Relaxed structures: RuCo2PtAl4

One point defect at a time was put into RuCo2PtAl4: Co vacancy; Al-on-Ru antisite; Pt-on-Ru antisite. The perfect cell has 32 atoms. Its lattice was held, and the atoms relaxed.

RuCo2PtAl4 (Cmmm), relaxed in r2SCAN:
{"group": "Cmmm", "cell": {"a": 5.796, "b": 11.527, "c": 2.996}, "sites": [["Al", "8p", 0.24, 0.1319, 0], ["Co", "4j", 0, 0.255, 0.5], ["Pt", "2c", 0, 0.5, 0.5], ["Ru", "2d", 0, 0, 0.5]]}

A neutral Co vacancy in RuCo2PtAl4 (Cmmm), 32-atom cell, spin-polarized, relaxed in r2SCAN (doubtful):
31
Lattice="2.898 -5.7633 2.996 2.898 5.7633 2.996 -5.796 0 5.9921" pbc="T T T"
Ru 0.014 -0.003 1.489
Al 1.533 -4.216 2.967
Al 1.417 -1.542 2.973
Al 1.388 1.515 3.001
Al 1.504 4.247 3.007
Co 0 -2.937 4.494
Co 2.9 -2.817 4.545
Pt -2.902 -0.005 4.5
Ru 0 -0.018 4.494
Pt 2.902 -0.005 4.488
Co 2.858 2.815 4.494
Co 0 2.938 4.494
Al 1.513 -4.252 5.993
Al -1.533 -4.216 6.021
Al -1.417 -1.542 6.015
Al 1.39 -1.515 6.001
Al -1.388 1.515 5.987
Al 1.385 1.511 5.991
Al -1.504 4.247 5.981
Al 1.508 4.248 5.983
Co -0.002 2.946 7.439
Co 0.04 -2.948 7.49
Pt -2.898 0.018 7.49
Ru -0.014 -0.003 7.499
Pt 2.898 0.023 7.49
Co -2.898 2.831 7.49
Al -1.532 -4.212 8.955
Al -1.423 -1.545 8.961
Al -1.366 1.552 9.021
Al -1.475 4.218 9.015
Ru 0 -0.024 10.486

A neutral Co vacancy in RuCo2PtAl4 (Cmmm), 32-atom cell, spin-polarized, relaxed in PBEsol:
31
Lattice="2.8911 -5.7522 2.997 2.8911 5.7522 2.997 -5.7822 0 5.994" pbc="T T T"
Ru 0.014 -0.002 1.489
Al 1.532 -4.207 2.961
Al 1.42 -1.54 2.967
Al 1.385 1.514 3.005
Al 1.498 4.236 3.01
Co 0 -2.932 4.495
Co 2.892 -2.811 4.544
Pt -2.896 -0.006 4.501
Ru 0 -0.023 4.495
Pt 2.896 -0.006 4.49
Co 2.851 2.811 4.496
Co 0 2.933 4.495
Al -1.532 -4.207 6.03
Al 1.509 -4.242 5.999
Al -1.42 -1.54 6.024
Al 1.39 -1.514 6.007
Al -1.385 1.514 5.986
Al 1.382 1.51 5.989
Al -1.498 4.236 5.981
Al 1.501 4.239 5.981
Co -0.001 2.941 7.444
Co 0.04 -2.941 7.492
Pt -2.891 0.029 7.492
Ru -0.014 -0.002 7.502
Pt 2.891 0.028 7.492
Co -2.891 2.824 7.492
Al -1.53 -4.204 8.952
Al -1.425 -1.543 8.958
Al -1.361 1.549 9.03
Al -1.466 4.209 9.024
Ru 0 -0.034 10.489

A neutral Al-on-Ru antisite in RuCo2PtAl4 (Cmmm), 32-atom cell, spin-polarized, relaxed in r2SCAN:
{"group": "C2/m", "cell": {"a": 8.337, "b": 11.527, "c": 8.337, "beta": 91.91}, "sites": [["Al", "2c", 0, 0, 0.5], ["Al", "8j", 0.005, 0.3688, 0.7543], ["Al", "8j", 0.0056, 0.1378, 0.2468], ["Al", "8j", 0.2454, 0.3677, 0.9948], ["Al", "8j", 0.2459, 0.3634, 0.5053], ["Co", "4g", 0, 0.248, 0], ["Co", "4h", 0, 0.2484, 0.5], ["Co", "8j", 0.2494, 0.2445, 0.7498], ["Pt", "2a", 0, 0, 0], ["Pt", "2d", 0, 0.5, 0.5], ["Pt", "4i", 0.2436, 0, 0.744], ["Ru", "2b", 0, 0.5, 0], ["Ru", "4i", 0.2438, 0, 0.2559]]}

A neutral Al-on-Ru antisite in RuCo2PtAl4 (Cmmm), 32-atom cell, spin-polarized, relaxed in PBEsol:
{"group": "C2/m", "cell": {"a": 8.328, "b": 11.504, "c": 8.328, "beta": 92.06}, "sites": [["Al", "2c", 0, 0, 0.5], ["Al", "8j", 0.0042, 0.3691, 0.7542], ["Al", "8j", 0.0063, 0.1375, 0.2471], ["Al", "8j", 0.2453, 0.368, 0.9951], ["Al", "8j", 0.2459, 0.3637, 0.5054], ["Co", "4g", 0, 0.248, 0], ["Co", "4h", 0, 0.2486, 0.5], ["Co", "8j", 0.2484, 0.2443, 0.7501], ["Pt", "2a", 0, 0, 0], ["Pt", "2d", 0, 0.5, 0.5], ["Pt", "4i", 0.2431, 0, 0.7442], ["Ru", "2b", 0, 0.5, 0], ["Ru", "4i", 0.2446, 0, 0.2552]]}

A neutral Pt-on-Ru antisite in RuCo2PtAl4 (Cmmm), 32-atom cell, spin-polarized, relaxed in r2SCAN:
{"group": "C2/m", "cell": {"a": 8.337, "b": 11.527, "c": 8.337, "beta": 91.91}, "sites": [["Al", "8j", 0.0046, 0.1355, 0.2497], ["Al", "8j", 0.0059, 0.3675, 0.7544], ["Al", "8j", 0.2454, 0.3671, 0.9945], ["Al", "8j", 0.2494, 0.3649, 0.505], ["Co", "4g", 0, 0.2466, 0], ["Co", "4h", 0, 0.2516, 0.5], ["Co", "8j", 0.2494, 0.2555, 0.2498], ["Pt", "2a", 0, 0, 0], ["Pt", "2c", 0, 0, 0.5], ["Pt", "2d", 0, 0.5, 0.5], ["Pt", "4i", 0.2497, 0, 0.7495], ["Ru", "2b", 0, 0.5, 0], ["Ru", "4i", 0.247, 0, 0.2528]]}

A neutral Pt-on-Ru antisite in RuCo2PtAl4 (Cmmm), 32-atom cell, spin-polarized, relaxed in PBEsol:
{"group": "C2/m", "cell": {"a": 8.328, "b": 11.504, "c": 8.328, "beta": 92.06}, "sites": [["Al", "8j", 0.0045, 0.1354, 0.2496], ["Al", "8j", 0.0057, 0.3677, 0.7544], ["Al", "8j", 0.2455, 0.3672, 0.9946], ["Al", "8j", 0.2493, 0.365, 0.5048], ["Co", "4g", 0, 0.2467, 0], ["Co", "4h", 0, 0.2515, 0.5], ["Co", "8j", 0.2495, 0.2556, 0.2504], ["Pt", "2a", 0, 0, 0], ["Pt", "2c", 0, 0, 0.5], ["Pt", "2d", 0, 0.5, 0.5], ["Pt", "4i", 0.2495, 0, 0.7492], ["Ru", "2b", 0, 0.5, 0], ["Ru", "4i", 0.2469, 0, 0.253]]}
